Crystal record: Ba2ZrTiSe6 (Fm-3m)

This crystal was modelled from BaTiO3 (R3m) by replacing 50% of the Ti by Zr in an ordered pattern, then replacing O by Se.

We optimised the atoms and lattice with plane-wave r2SCAN in our DFT code, keeping the symmetry. We then ran the hybrid HSE06 (VASP) on the result. For comparison we relaxed it with PBEsol (our DFT code) and the machine-learned potential MACE-MPA-0.

Computing times, on virtual CPUs of a shared AMD EPYC server
Method | k-points | One run
r2SCAN (our DFT code) | 5×5×5 | 23 s on 1 CPU
r2SCAN (VASP) | 5×5×5 | not given
PBEsol (our DFT code) | 5×5×5 | 10 s on 1 CPU
rSCAN (GPAW) | 5×5×5 | not given
TM (VASP) | 5×5×5 | not given
HSE06 (VASP) | 3×3×3 | not given
MACE-MPA-0 | n/a | under 1 s on 1 CPU
One run is the wall time to compute the 10-atom cell from scratch, at fixed geometry with those k-points, plus any analysis of its bands, orbitals and charges, which differs between methods. Semilocal runs correct the energies, forces and stresses of HSE06 (VASP) for a coarse k-mesh, and a single run's time leaves them out.

A machine-learned potential finds that this structure, once disturbed, distorts and gains at least 39 meV per atom. The HSE06 k-mesh is coarse, which can put its gap about 0.1 eV off.

data_Ba2ZrTiSe6
_symmetry_space_group_name_H-M 'Fm-3m'
_symmetry_Int_Tables_number 225
_cell_length_a 10.308
_cell_length_b 10.308
_cell_length_c 10.308
_cell_angle_alpha 90
_cell_angle_beta 90
_cell_angle_gamma 90
loop_
_atom_site_label
_atom_site_fract_x
_atom_site_fract_y
_atom_site_fract_z
Se1 0 0 0.2552
Zr1 0 0 0
Ti1 0 0 0.5
Ba1 0.25 0.25 0.25

Zr has 6 Se at 2.63 Å; Ti has 6 Se at 2.52 Å.

Band gap (eV): r2SCAN gives 0.00, HSE06 gives 0.28, PBEsol gives 0.00
Formation energy (eV/atom): r2SCAN gives −1.768, PBEsol gives −1.531, MACE-MPA-0 gives −1.495
Volume per atom (Å³): r2SCAN gives 27.38, PBEsol gives 26.36, MACE-MPA-0 gives 27.63
Bulk modulus (GPa): PBEsol gives 66, MACE-MPA-0 gives 53
Shear modulus (GPa): PBEsol gives 30, MACE-MPA-0 gives 23
Debye temperature from elasticity (K): PBEsol gives 258, MACE-MPA-0 gives 229
Highest TO phonon at Γ (cm⁻¹): PBEsol gives 271, MACE-MPA-0 gives 246

It has no band gap in r2SCAN.

At 0 K, PBEsol finds it unstable, with imaginary vibration at the zone centre (down to 59i cm⁻¹).